Relaxed structures: In2Ga2SSe3

Hydrostatic pressure was applied to In2Ga2SSe3. The atoms and the lattice relaxed at each pressure.

In2Ga2SSe3 (P3m1), at 0.5 GPa, relaxed in r2SCAN+D3(BJ) (VASP):
{"group": "P3m1", "cell": {"a": 3.827, "c": 16.215}, "sites": [["Ga", "1c", "2/3", "1/3", 0.0795], ["Ga", "1c", "2/3", "1/3", 0.9295], ["In", "1b", "1/3", "2/3", 0.4126], ["In", "1b", "1/3", "2/3", 0.5834], ["S", "1a", 0, 0, 0.1379], ["Se", "1a", 0, 0, 0.8608], ["Se", "1c", "2/3", "1/3", 0.3284], ["Se", "1c", "2/3", "1/3", 0.6679]]}

In2Ga2SSe3 (P3m1), at 0.5 GPa, relaxed in PBE+D3(BJ) (GPAW):
{"group": "P3m1", "cell": {"a": 3.843, "c": 16.002}, "sites": [["Ga", "1c", "2/3", "1/3", 0.0814], ["Ga", "1c", "2/3", "1/3", 0.9282], ["In", "1b", "1/3", "2/3", 0.4114], ["In", "1b", "1/3", "2/3", 0.5842], ["S", "1a", 0, 0, 0.1423], ["Se", "1a", 0, 0, 0.8565], ["Se", "1c", "2/3", "1/3", 0.3253], ["Se", "1c", "2/3", "1/3", 0.6707]]}

In2Ga2SSe3 (P3m1), at 1 GPa, relaxed in r2SCAN+D3(BJ) (VASP):
{"group": "P3m1", "cell": {"a": 3.816, "c": 16.06}, "sites": [["Ga", "1c", "2/3", "1/3", 0.0808], ["Ga", "1c", "2/3", "1/3", 0.9296], ["In", "1b", "1/3", "2/3", 0.4114], ["In", "1b", "1/3", "2/3", 0.5834], ["S", "1a", 0, 0, 0.1397], ["Se", "1a", 0, 0, 0.86], ["Se", "1c", "2/3", "1/3", 0.3263], ["Se", "1c", "2/3", "1/3", 0.6688]]}

In2Ga2SSe3 (P3m1), at 1 GPa, relaxed in PBE+D3(BJ) (GPAW):
{"group": "P3m1", "cell": {"a": 3.83, "c": 15.873}, "sites": [["Ga", "1c", "2/3", "1/3", 0.0819], ["Ga", "1c", "2/3", "1/3", 0.9278], ["In", "1b", "1/3", "2/3", 0.4109], ["In", "1b", "1/3", "2/3", 0.5846], ["S", "1a", 0, 0, 0.1434], ["Se", "1a", 0, 0, 0.8554], ["Se", "1c", "2/3", "1/3", 0.3239], ["Se", "1c", "2/3", "1/3", 0.672]]}

In2Ga2SSe3 (P3m1), at 2 GPa, relaxed in r2SCAN+D3(BJ) (VASP):
{"group": "P3m1", "cell": {"a": 3.795, "c": 15.847}, "sites": [["Ga", "1c", "2/3", "1/3", 0.0814], ["Ga", "1c", "2/3", "1/3", 0.9289], ["In", "1b", "1/3", "2/3", 0.4108], ["In", "1b", "1/3", "2/3", 0.5842], ["S", "1a", 0, 0, 0.1413], ["Se", "1a", 0, 0, 0.8582], ["Se", "1c", "2/3", "1/3", 0.3242], ["Se", "1c", "2/3", "1/3", 0.6711]]}

In2Ga2SSe3 (P3m1), at 2 GPa, relaxed in PBE+D3(BJ) (GPAW):
{"group": "P3m1", "cell": {"a": 3.807, "c": 15.673}, "sites": [["Ga", "1c", "2/3", "1/3", 0.0826], ["Ga", "1c", "2/3", "1/3", 0.9273], ["In", "1b", "1/3", "2/3", 0.4102], ["In", "1b", "1/3", "2/3", 0.5852], ["S", "1a", 0, 0, 0.1452], ["Se", "1a", 0, 0, 0.8537], ["Se", "1c", "2/3", "1/3", 0.3218], ["Se", "1c", "2/3", "1/3", 0.674]]}
